Relaxed structures: CdHg3Te4

In CdHg3Te4, a fraction x of the Hg atoms was replaced by Be. Every composition used one cell of 8 atoms with 3 of these sites, and the atoms and the lattice relaxed.

CdHg3Te4 (I-42m), relaxed in vdW-DF2 (VASP):
{"group": "I-42m", "cell": {"a": 6.875, "c": 13.756}, "sites": [["Cd", "2b", 0, 0, 0.5], ["Hg", "2a", 0, 0, 0], ["Hg", "4d", 0, 0.5, 0.25], ["Te", "8i", 0.2478, 0.2478, 0.624]]}

CdHg3Te4 (I-42m), relaxed in B3LYP (VASP):
{"group": "I-42m", "cell": {"a": 6.704, "c": 13.448}, "sites": [["Cd", "2b", 0, 0, 0.5], ["Hg", "2a", 0, 0, 0], ["Hg", "4d", 0, 0.5, 0.25], ["Te", "8i", 0.2492, 0.2492, 0.6246]]}

CdBeHg2Te4 (I-42m), relaxed in PBEsol (VASP):
{"group": "I-42m", "cell": {"a": 6.292, "c": 12.446}, "sites": [["Be", "2a", 0, 0, 0], ["Cd", "2b", 0, 0, 0.5], ["Hg", "4d", 0, 0.5, 0.25], ["Te", "8i", 0.2247, 0.2247, 0.1134]]}

CdBeHg2Te4 (I-42m), relaxed in vdW-DF2 (VASP):
{"group": "I-42m", "cell": {"a": 6.589, "c": 13.118}, "sites": [["Be", "2a", 0, 0, 0], ["Cd", "2b", 0, 0, 0.5], ["Hg", "4d", 0, 0.5, 0.25], ["Te", "8i", 0.2216, 0.2216, 0.1108]]}

CdBeHg2Te4 (I-42m), relaxed in HSE06 (VASP):
{"group": "I-42m", "cell": {"a": 6.34, "c": 12.543}, "sites": [["Be", "2a", 0, 0, 0], ["Cd", "2b", 0, 0, 0.5], ["Hg", "4d", 0, 0.5, 0.25], ["Te", "8i", 0.2241, 0.2241, 0.1136]]}

CdBeHg2Te4 (I-42m), relaxed in B3LYP (VASP):
{"group": "I-42m", "cell": {"a": 6.457, "c": 12.804}, "sites": [["Be", "2a", 0, 0, 0], ["Cd", "2b", 0, 0, 0.5], ["Hg", "4d", 0, 0.5, 0.25], ["Te", "8i", 0.2238, 0.2238, 0.1128]]}

CdBe2HgTe4 (I-42m), relaxed in PBEsol (VASP):
{"group": "I-42m", "cell": {"a": 5.975, "c": 12.442}, "sites": [["Be", "4d", 0, 0.5, 0.25], ["Cd", "2b", 0, 0, 0.5], ["Hg", "2a", 0, 0, 0], ["Te", "8i", 0.249, 0.249, 0.6459]]}

CdBe2HgTe4 (I-42m), relaxed in vdW-DF2 (VASP):
{"group": "I-42m", "cell": {"a": 6.189, "c": 13.106}, "sites": [["Be", "4d", 0, 0.5, 0.25], ["Cd", "2b", 0, 0, 0.5], ["Hg", "2a", 0, 0, 0], ["Te", "8i", 0.2474, 0.2474, 0.6479]]}

CdBe3Te4 (I-42m), relaxed in r2SCAN (VASP):
{"group": "I-42m", "cell": {"a": 5.906, "c": 11.68}, "sites": [["Be", "2a", 0, 0, 0], ["Be", "4d", 0, 0.5, 0.25], ["Cd", "2b", 0, 0, 0.5], ["Te", "8i", 0.226, 0.226, 0.1346]]}

CdBe3Te4 (I-42m), relaxed in PBEsol (VASP):
{"group": "I-42m", "cell": {"a": 5.849, "c": 11.572}, "sites": [["Be", "2a", 0, 0, 0], ["Be", "4d", 0, 0.5, 0.25], ["Cd", "2b", 0, 0, 0.5], ["Te", "8i", 0.2256, 0.2256, 0.1348]]}

CdBe3Te4 (I-42m), relaxed in vdW-DF2 (VASP):
{"group": "I-42m", "cell": {"a": 6.055, "c": 11.968}, "sites": [["Be", "2a", 0, 0, 0], ["Be", "4d", 0, 0.5, 0.25], ["Cd", "2b", 0, 0, 0.5], ["Te", "8i", 0.2243, 0.2243, 0.1352]]}

CdBe3Te4 (I-42m), relaxed in HSE06 (VASP):
{"group": "I-42m", "cell": {"a": 5.88, "c": 11.632}, "sites": [["Be", "2a", 0, 0, 0], ["Be", "4d", 0, 0.5, 0.25], ["Cd", "2b", 0, 0, 0.5], ["Te", "8i", 0.2253, 0.2253, 0.1349]]}
